Computed properties of ScZnCoGa (F-43m)

ScZnCoGa was built from ScIrCoGa (F-43m) by replacing Ir by Zn.

r2SCAN: meta-GGA DFT (our DFT code), gave the structure
HSE06: hybrid DFT (our DFT code), relaxed for itself

Computing times, on virtual CPUs of a shared AMD EPYC server
Method | k-points | One run
r2SCAN (our DFT code) | 11×11×11 | 31 s on 1 CPU
LAK (VASP) | 11×11×11 | not given
HSE06 (our DFT code) | 9×9×9 | 42 s on 4 CPUs
PBEsol+DMFT (w2dynamics) | 18×18×18 | not given
One run is the wall time to compute the 4-atom cell from scratch, at fixed geometry with those k-points, plus any analysis of its bands, orbitals and charges, which differs between methods. DMFT's k-points and times are for primitive cells, which can have fewer atoms, and one run covers its bands and all the iterations of its loop.

The properties listed below are for a state with no moment on Co. The plasma energy is the unscreened one, from the bands' slopes on the Fermi surface, which was sampled on a fine grid of its own, and not on the k-mesh. It is not the plasmon's energy, which is shifted by transitions between bands. Among metals that have been measured, Drude fits to optical data mostly come within 10% of such values for simple and noble metals. They are up to about 40% lower for transition metals and their compounds, and lower still for strongly correlated ones. The resistivity is only the part that phonons cause in a perfect, ordered crystal, by the Boltzmann equation with harmonic phonons and no thermal expansion. In tests, half of 74 compounds measured 1.1 to 2 times r2SCAN's value, or 1.2 to 2.1 times PBEsol's, in part from their defects. A quarter measured more, carbides often several times as much, and a few about a third less than was computed. With a mean free path under about 3 nm a real metal's resistivity begins to saturate. That is left out, and may be why PBEsol puts titanium's and vanadium's about 25% high. Vanadium's is 60% high in r2SCAN, which makes its coupling too strong. HSE06 tends to make a metal's bands too wide and its moments too large, so a GGA is often nearer to measurement.

Property | Method and value
Formation energy (eV/atom) | r2SCAN gives −0.242, HSE06 gives −0.132
Volume per atom (Å³) | r2SCAN gives 14.28, HSE06 gives 14.41
Resistivity from phonons at 300 K (mean over directions), in μΩ cm | r2SCAN gives 52.6
Drude plasma energy (mean over directions), in eV | r2SCAN gives 4.22

It has no band gap in r2SCAN, and the states at the Fermi level are mainly Co d and Sc d. It has none in HSE06 either. Dynamical mean-field theory (PBEsol+DMFT in w2dynamics; U = 7.3 eV and J = 0.88 eV on Co d) describes the paramagnet at 600 K. Such results depend on U and J. The paramagnet is a Fermi liquid. It has a mass enhancement of 1.5 and no large unscreened d moment.

At 0 K, r2SCAN finds no imaginary vibration in a supercell of 256 atoms, though the machine-learned potential SevenNet-0 finds almost no stiffness against one strain.

{"space_group": "F-43m (No. 216)", "abc_angstrom": [6.113, 6.113, 6.113], "angles": [90, 90, 90], "sites": [["Sc", "4a", 0, 0, 0], ["Co", "4c", 0.25, 0.25, 0.25], ["Ga", "4b", 0, 0, 0.5], ["Zn", "4d", 0.25, 0.25, 0.75]]}